Relaxed structures: WRh5

One point defect at a time was put into WRh5: Rh vacancy (site 2 of 5); Rh vacancy (site 5 of 5). The perfect cell has 36 atoms. Its lattice was held, and the atoms relaxed.

WRh5 (Amm2), relaxed in PBEsol:
{"group": "Amm2", "cell": {"a": 4.331, "b": 2.721, "c": 14.06}, "sites": [["Rh", "2a", 0, 0, 0.3321], ["Rh", "2a", 0, 0, 0.6621], ["Rh", "2b", 0.5, 0, 0.1098], ["Rh", "2b", 0.5, 0, 0.442], ["Rh", "2b", 0.5, 0, 0.7754], ["W", "2a", 0, 0, 0.9996]]}

A neutral Rh vacancy (site 2 of 5) in WRh5 (Amm2), 36-atom cell, relaxed in r2SCAN:
{"group": "Imm2", "cell": {"a": 8.204, "b": 8.702, "c": 14.129}, "sites": [["Rh", "2a", 0, 0, 0.3327], ["Rh", "2b", 0, 0.5, 0.3322], ["Rh", "2b", 0, 0.5, 0.6617], ["Rh", "4c", 0.1646, 0, 0.8291], ["Rh", "4c", 0.1665, 0, 0.1619], ["Rh", "4c", 0.1671, 0.5, 0.8337], ["Rh", "4c", 0.1692, 0.5, 0.1606], ["Rh", "4d", 0, 0.2502, 0.7755], ["Rh", "4d", 0, 0.2512, 0.4417], ["Rh", "4d", 0, 0.2512, 0.1091], ["Rh", "8e", 0.1597, 0.2452, 0.6104], ["Rh", "8e", 0.167, 0.2491, 0.9426], ["Rh", "8e", 0.1679, 0.2513, 0.2748], ["W", "2a", 0, 0, 0.0005], ["W", "2b", 0, 0.5, 0.9993], ["W", "4c", 0.1644, 0, 0.502], ["W", "4c", 0.1676, 0.5, 0.4997]]}

A neutral Rh vacancy (site 2 of 5) in WRh5 (Amm2), 36-atom cell, relaxed in PBEsol:
{"group": "Imm2", "cell": {"a": 8.164, "b": 8.662, "c": 14.06}, "sites": [["Rh", "2a", 0, 0, 0.3322], ["Rh", "2b", 0, 0.5, 0.332], ["Rh", "2b", 0, 0.5, 0.6622], ["Rh", "4c", 0.1648, 0, 0.8288], ["Rh", "4c", 0.1667, 0, 0.1623], ["Rh", "4c", 0.1672, 0.5, 0.8333], ["Rh", "4c", 0.1687, 0.5, 0.1613], ["Rh", "4d", 0, 0.25, 0.7754], ["Rh", "4d", 0, 0.2507, 0.4418], ["Rh", "4d", 0, 0.251, 0.1093], ["Rh", "8e", 0.1602, 0.2457, 0.6105], ["Rh", "8e", 0.1669, 0.2492, 0.9424], ["Rh", "8e", 0.1679, 0.2512, 0.2749], ["W", "2a", 0, 0, 0.0002], ["W", "2b", 0, 0.5, 0.9991], ["W", "4c", 0.1647, 0, 0.5018], ["W", "4c", 0.1674, 0.5, 0.4994]]}

A neutral Rh vacancy (site 5 of 5) in WRh5 (Amm2), 36-atom cell, relaxed in r2SCAN:
{"group": "Imm2", "cell": {"a": 8.204, "b": 8.702, "c": 14.129}, "sites": [["Rh", "2a", 0, 0, 0.11], ["Rh", "2a", 0, 0, 0.4425], ["Rh", "2a", 0, 0, 0.7758], ["Rh", "2b", 0, 0.5, 0.1102], ["Rh", "2b", 0, 0.5, 0.4423], ["Rh", "4c", 0.165, 0.5, 0.611], ["Rh", "4c", 0.1654, 0.5, 0.9427], ["Rh", "4c", 0.1666, 0, 0.9417], ["Rh", "4c", 0.1682, 0, 0.6094], ["Rh", "4c", 0.1684, 0.5, 0.2751], ["Rh", "4c", 0.1695, 0, 0.2758], ["Rh", "4d", 0, 0.2488, 0.6622], ["Rh", "4d", 0, 0.2501, 0.3321], ["Rh", "8e", 0.1624, 0.2531, 0.8315], ["Rh", "8e", 0.1683, 0.248, 0.1618], ["W", "4d", 0, 0.2506, 0.999], ["W", "8e", 0.1659, 0.2502, 0.4997]]}

A neutral Rh vacancy (site 5 of 5) in WRh5 (Amm2), 36-atom cell, relaxed in PBEsol:
{"group": "Imm2", "cell": {"a": 8.164, "b": 8.662, "c": 14.06}, "sites": [["Rh", "2a", 0, 0, 0.1103], ["Rh", "2a", 0, 0, 0.4423], ["Rh", "2b", 0, 0.5, 0.11], ["Rh", "2b", 0, 0.5, 0.4424], ["Rh", "2b", 0, 0.5, 0.776], ["Rh", "4c", 0.1651, 0, 0.6112], ["Rh", "4c", 0.1655, 0, 0.9425], ["Rh", "4c", 0.1667, 0.5, 0.9417], ["Rh", "4c", 0.168, 0.5, 0.6095], ["Rh", "4c", 0.1684, 0, 0.2753], ["Rh", "4c", 0.1689, 0.5, 0.2758], ["Rh", "4d", 0, 0.2498, 0.3318], ["Rh", "4d", 0, 0.2511, 0.6628], ["Rh", "8e", 0.1628, 0.247, 0.831], ["Rh", "8e", 0.1682, 0.2518, 0.1623], ["W", "4d", 0, 0.2493, 0.9988], ["W", "8e", 0.166, 0.2498, 0.4995]]}
